Relaxed structures: Ge3Si7

One point defect at a time was put into Ge3Si7: Ge-on-Si antisite (site 4 of 4); Ge vacancy (site 1 of 2); Si-on-Ge antisite (site 1 of 2). The perfect cell has 30 atoms. Its lattice was held, and the atoms relaxed.

A neutral Ge-on-Si antisite (site 4 of 4) in Ge3Si7 (Imm2), 30-atom cell, relaxed in PBEsol (GPAW):
30
Lattice="-3.9011 0 -5.5023 -7.8022 0 5.5023 1.9505 9.7365 2.7511" pbc="T T T"
Ge -3.901 3.895 -2.752
Si -3.907 5.881 -1.396
Si -7.803 1.946 -1.336
Si -3.899 1.945 -1.342
Si -9.756 1.934 -0.004
Si -5.848 1.928 -0.007
Si -1.95 1.933 -0.003
Ge -5.853 5.843 -0.002
Ge -1.98 5.84 0.022
Ge -1.95 9.733 -0.002
Si -1.949 0.002 1.347
Si -5.846 3.851 1.346
Si -9.753 0.011 1.35
Si -5.853 0.003 1.353
Si -9.753 3.849 1.354
Si -1.955 3.85 1.362
Si -5.847 7.795 1.405
Si -1.955 7.792 1.421
Ge -3.898 0.005 2.746
Ge -7.798 3.859 2.731
Si -7.799 7.841 2.729
Ge -3.905 3.891 2.754
Si -3.905 7.81 2.755
Si 0 7.805 2.751
Ge -7.801 5.881 4.105
Si -3.897 5.882 4.104
Si -7.803 1.937 4.164
Ge -5.82 5.841 5.524
Ge -5.855 9.734 5.499
Si -5.852 7.795 6.915

A neutral Ge vacancy (site 1 of 2) in Ge3Si7 (Imm2), 30-atom cell, relaxed in PBEsol (GPAW):
29
Lattice="-3.9011 0 -5.5023 -7.8022 0 5.5023 1.9505 9.7365 2.7511" pbc="T T T"
Si -5.888 0 -4.081
Ge -3.744 0 -2.795
Ge -3.884 3.885 -2.735
Si -7.85 1.958 -1.386
Si -3.872 5.892 -1.404
Si -3.875 1.905 -1.327
Ge -5.886 5.84 -0.061
Si -9.733 1.891 0.036
Si -5.902 1.88 -0.045
Si -1.922 1.877 0.009
Ge -1.933 5.851 0.016
Si -5.892 3.824 1.3
Si -1.921 3.845 1.348
Si -6.215 0 1.368
Si -9.734 3.91 1.356
Si -5.9 7.779 1.365
Si -1.924 7.832 1.424
Si -9.314 0 1.464
Ge -4.107 0 2.718
Ge -3.935 3.896 2.69
Si -3.952 7.856 2.706
Ge -7.788 3.656 2.811
Si -7.783 7.846 2.787
Si 0.029 7.859 2.76
Si -7.784 5.827 4.107
Si -3.941 5.913 4.051
Si -7.778 1.426 4.171
Ge -5.837 6.081 5.562
Si -5.828 8.31 6.922

A neutral Si-on-Ge antisite (site 1 of 2) in Ge3Si7 (Imm2), 30-atom cell, relaxed in PBEsol (GPAW):
30
Lattice="-3.9011 0 -5.5023 -7.8022 0 5.5023 1.9505 9.7365 2.7511" pbc="T T T"
Ge -3.896 0 -2.751
Ge -3.902 3.892 -2.75
Si -3.897 5.885 -1.403
Si -7.802 1.949 -1.337
Si -3.905 1.944 -1.333
Si -9.752 1.925 0
Si -5.857 1.927 0.007
Si -1.946 1.925 -0.008
Ge -5.85 5.845 -0.007
Ge -1.952 5.845 0.001
Si -1.947 3.852 1.348
Si -9.722 0 1.373
Si -5.882 0 1.375
Si -1.952 0 1.351
Si -9.756 3.857 1.35
Si -5.852 3.858 1.351
Si -5.851 7.788 1.414
Si -1.954 7.793 1.419
Ge -7.803 3.884 2.748
Ge -3.899 3.892 2.745
Si 0.005 7.811 2.743
Si -7.801 0 2.752
Ge -3.907 0 2.754
Si -7.802 7.812 2.751
Si -3.906 7.81 2.758
Si -7.799 1.914 4.145
Si -7.806 5.879 4.102
Si -3.901 5.879 4.102
Ge -5.852 5.852 5.5
Si -5.848 7.823 6.896
